Crystal record: TiNiIn5 (P4/mmm)

This crystal was derived from TiNiAl5 (P4/mmm) by replacing Al by Pt, then replacing Pt by In.

How was it computed?
Structure relaxed by r2SCAN in our DFT code. Also run on that structure: optB86b-vdW+SOC (VASP). Relaxed separately: the hybrid HSE06 (our DFT code) and PBEsol (our DFT code).

Computing times, on virtual CPUs of a shared AMD EPYC server
Method | k-points | One run
r2SCAN (our DFT code) | 9×9×5 | 48 s on 1 CPU
r2SCAN (GPAW) | 9×9×5 | not given
PBEsol (our DFT code) | 9×9×5 | 32 s on 1 CPU
optB86b-vdW+SOC (VASP) | 9×9×5 | not given
r2SCAN (our DFT code, second run) | 9×9×5 | 33 s on 1 CPU
HSE06 (our DFT code) | 7×7×4 | 55 s on 4 CPUs
HSE12 (our DFT code) | 7×7×4 | 64 s on 4 CPUs
PBEsol+DMFT (w2dynamics) | 8×8×6 | not given
One run is the wall time to compute the 7-atom cell from scratch, at fixed geometry with those k-points, plus any analysis of its bands, orbitals and charges, which differs between methods. DMFT's k-points and times are for primitive cells, which can have fewer atoms, and one run covers its bands and all the iterations of its loop.

The properties listed below are for a state with no moment on Ni. HSE06 tends to make a metal's bands too wide and its moments too large, so a GGA is often nearer to measurement. The density of states is a broadened average over interpolated bands, and can be 20% or more from the value at the Fermi level itself.

What does the calculation predict?
Property | r2SCAN | HSE06 | PBEsol | optB86b-vdW+SOC
Formation energy (eV/atom) | −0.113 | −0.098 | −0.089 | n/a
Volume per atom (Å³) | 20.33 | 20.28 | 19.92 | n/a
Bulk modulus (GPa) | n/a | 84 | 85 | n/a
Density of states at E_F (states/eV per atom) | 0.56 | 0.42 | 0.62 | 0.65
Shear modulus (GPa) | n/a | n/a | 21 | n/a
Debye temperature from elasticity (K) | n/a | n/a | 198 | n/a
Highest phonon at Γ (cm⁻¹) | 196 | 195 | 201 | n/a

It has no band gap in r2SCAN. It has none in HSE06 or HSE12 either. Dynamical mean-field theory (PBEsol+DMFT in w2dynamics; U = 8.5 eV and J = 0.93 eV on Ni d; U = 3.7 eV and J = 0.57 eV on Ti d) describes the paramagnet at 600 K. Such results depend on U and J. The paramagnet is a Fermi liquid. It has a mass enhancement of 1.2 and no large unscreened d moment.

What is known of its stability?
At 0 K, r2SCAN finds no imaginary vibration at the zone centre.

Where are the atoms?
data_TiNiIn5
_symmetry_space_group_name_H-M 'P4/mmm'
_symmetry_Int_Tables_number 123
_cell_length_a 4.461
_cell_length_b 4.461
_cell_length_c 7.151
_cell_angle_alpha 90
_cell_angle_beta 90
_cell_angle_gamma 90
loop_
_atom_site_label
_atom_site_fract_x
_atom_site_fract_y
_atom_site_fract_z
In1 0.5 0.5 0
In2 0 0.5 0.2944
Ti1 0 0 0
Ni1 0 0 0.5